Relaxed structures: MgPb7Se8

In MgPb7Se8, one Pb atom in 14 (site 3 of 4) was replaced by In or Sn. All runs used one cell of 32 atoms, in which the atoms and the lattice relaxed.

In substituting for Pb (site 3 of 4) in MgPb7Se8 (P-1), 1 in 14, relaxed in r2SCAN:
32
Lattice="0.0008 8.5589 -0.0022 0.6387 4.2814 -7.4485 -14.1071 2.1384 -0.0345" pbc="T T T"
Se -8.286 8.572 -7.063
Se -8.32 12.831 -7.071
Pb -2.874 4.293 -6.482
Pb -2.884 8.553 -6.481
Se -12.011 10.636 -5.955
Se -12.01 6.48 -5.947
Pb -6.573 6.416 -5.621
Pb -6.544 10.703 -5.615
Se -1.06 6.422 -5.001
Se -1.122 10.692 -4.969
Pb -10.28 8.558 -4.671
Pb -10.335 12.837 -4.695
Se -4.895 4.307 -4.252
Se -4.91 8.534 -4.258
Mg 0.32 4.28 -3.725
Mg 0.32 8.56 -3.726
Se -8.573 6.392 -3.232
Se -8.557 10.724 -3.228
Pb -3.188 2.141 -2.813
Pb -3.132 6.421 -2.792
Se -12.408 4.278 -2.484
Se -12.345 8.566 -2.517
Pb -6.895 4.284 -1.863
Pb -6.923 8.555 -1.871
Se -1.458 4.22 -1.537
Se -1.456 8.623 -1.531
Pb -10.594 6.406 -1.002
Pb -10.584 10.705 -1.005
Se -5.182 2.128 -0.421
Se -5.147 6.428 -0.415
In 0 2.14 -0.001
Pb 0.001 6.419 -0.002

In substituting for Pb (site 3 of 4) in MgPb7Se8 (P-1), 1 in 14, relaxed in PBEsol:
32
Lattice="0.0023 8.4731 -0.003 0.635 4.2393 -7.3598 -13.9305 2.1145 -0.0275" pbc="T T T"
Se -8.176 8.486 -6.969
Se -8.214 12.702 -6.975
Pb -2.809 4.249 -6.408
Pb -2.819 8.469 -6.412
Se -11.848 6.419 -5.888
Se -11.849 10.523 -5.893
Pb -6.51 6.351 -5.554
Pb -6.481 10.596 -5.544
Se -1.033 6.355 -4.955
Se -1.106 10.584 -4.913
Pb -10.115 8.471 -4.609
Pb -10.169 12.706 -4.635
Se -4.832 4.265 -4.192
Se -4.846 8.447 -4.198
Mg 0.318 4.238 -3.681
Mg 0.319 8.475 -3.682
Se -8.462 6.325 -3.196
Se -8.446 10.617 -3.194
Pb -3.179 2.12 -2.78
Pb -3.123 6.358 -2.756
Se -12.186 8.479 -2.479
Se -12.261 4.235 -2.434
Pb -6.784 4.24 -1.835
Pb -6.812 8.468 -1.848
Se -1.446 4.172 -1.501
Se -1.443 8.541 -1.498
Pb -10.485 6.342 -0.981
Pb -10.473 10.595 -0.98
Se -5.118 2.105 -0.42
Se -5.078 6.362 -0.417
In 0.001 2.118 -0.001
Pb 0.002 6.355 -0.002

Sn substituting for Pb (site 3 of 4) in MgPb7Se8 (P-1), 1 in 14, relaxed in r2SCAN:
32
Lattice="0 8.5938 0.0001 0.6416 4.2968 -7.456 -14.1118 2.1484 -0.0281" pbc="T T T"
Se -8.292 8.596 -7.074
Se -8.3 12.889 -7.062
Pb -2.884 4.301 -6.494
Pb -2.886 8.591 -6.492
Se -11.996 6.472 -5.938
Se -11.997 10.715 -5.937
Pb -6.567 6.443 -5.619
Pb -6.56 10.744 -5.621
Se -1.101 6.445 -5.002
Se -1.113 10.74 -4.961
Pb -10.285 8.594 -4.666
Pb -10.314 12.889 -4.665
Se -4.904 4.304 -4.261
Se -4.908 8.586 -4.258
Mg 0.321 4.297 -3.728
Mg 0.321 8.594 -3.728
Se -8.567 6.438 -3.223
Se -8.563 10.75 -3.226
Pb -3.186 2.148 -2.818
Pb -3.156 6.447 -2.819
Se -12.37 4.297 -2.482
Se -12.357 8.596 -2.523
Pb -6.903 4.299 -1.865
Pb -6.91 8.591 -1.863
Se -1.474 4.27 -1.546
Se -1.474 8.621 -1.547
Pb -10.586 6.442 -0.99
Pb -10.585 10.744 -0.992
Se -5.179 2.146 -0.41
Se -5.17 6.447 -0.422
Sn 0 2.148 0
Pb 0 6.445 0

Sn substituting for Pb (site 3 of 4) in MgPb7Se8 (P-1), 1 in 14, relaxed in PBEsol:
32
Lattice="-0.0001 8.5025 0.0003 0.6407 4.251 -7.3595 -13.9507 2.1258 -0.0153" pbc="T T T"
Se -8.192 8.505 -6.967
Se -8.204 12.752 -6.954
Pb -2.82 4.253 -6.414
Pb -2.823 8.502 -6.413
Se -11.836 6.407 -5.872
Se -11.838 10.598 -5.87
Pb -6.511 6.375 -5.54
Pb -6.5 10.63 -5.541
Se -1.078 6.375 -4.942
Se -1.096 10.625 -4.898
Pb -10.128 8.502 -4.598
Pb -10.168 12.751 -4.598
Se -4.848 4.26 -4.191
Se -4.854 8.494 -4.187
Mg 0.32 4.251 -3.68
Mg 0.32 8.502 -3.68
Se -8.462 6.368 -3.184
Se -8.456 10.637 -3.187
Pb -3.182 2.126 -2.777
Pb -3.142 6.379 -2.776
Se -12.214 8.505 -2.476
Se -12.232 4.253 -2.433
Pb -6.799 4.253 -1.835
Pb -6.811 8.5 -1.834
Se -1.474 4.221 -1.503
Se -1.472 8.533 -1.504
Pb -10.49 6.375 -0.961
Pb -10.487 10.629 -0.961
Se -5.118 2.123 -0.407
Se -5.106 6.378 -0.421
Sn 0 2.126 0
Pb 0 6.377 0
